Relaxed structures: Na2Ba

In Na2Ba, every Ba atom was replaced by K or Cs. Each began in the structure of Na2Ba, and the atoms and the lattice relaxed within its symmetry.

Na2Ba (P63/mmc), relaxed in PBEsol (VASP):
{"group": "P6_3/mmc", "cell": {"a": 7.18, "c": 11.717}, "sites": [["Ba", "4f", "1/3", "2/3", 0.0616], ["Na", "2a", 0, 0, 0], ["Na", "6h", 0.1694, 0.3389, 0.75]]}

Na2Ba (P63/mmc), relaxed in LDA (Quantum ESPRESSO):
{"group": "P6_3/mmc", "cell": {"a": 6.988, "c": 11.395}, "sites": [["Ba", "4f", "1/3", "2/3", 0.0612], ["Na", "2a", 0, 0, 0], ["Na", "6h", 0.1693, 0.3386, 0.75]]}

Na2K (P63/mmc), relaxed in PBEsol (VASP):
{"group": "P6_3/mmc", "cell": {"a": 7.33, "c": 12.038}, "sites": [["K", "4f", "1/3", "2/3", 0.0621], ["Na", "2a", 0, 0, 0], ["Na", "6h", 0.1676, 0.3352, 0.75]]}

Na2K (P63/mmc), relaxed in LDA (Quantum ESPRESSO):
{"group": "P6_3/mmc", "cell": {"a": 7.067, "c": 11.623}, "sites": [["K", "4f", "1/3", "2/3", 0.0622], ["Na", "2a", 0, 0, 0], ["Na", "6h", 0.168, 0.336, 0.75]]}

Na2K (P63/mmc), relaxed in rev-vdW-DF2 (CP2K):
{"group": "P6_3/mmc", "cell": {"a": 7.386, "c": 12.145}, "sites": [["K", "4f", "1/3", "2/3", 0.0622], ["Na", "2a", 0, 0, 0], ["Na", "6h", 0.1667, 0.3334, 0.75]]}

Na2Cs (P63/mmc), relaxed in PBEsol (VASP):
{"group": "P6_3/mmc", "cell": {"a": 7.67, "c": 12.703}, "sites": [["Cs", "4f", "1/3", "2/3", 0.0622], ["Na", "2a", 0, 0, 0], ["Na", "6h", 0.1656, 0.3312, 0.75]]}
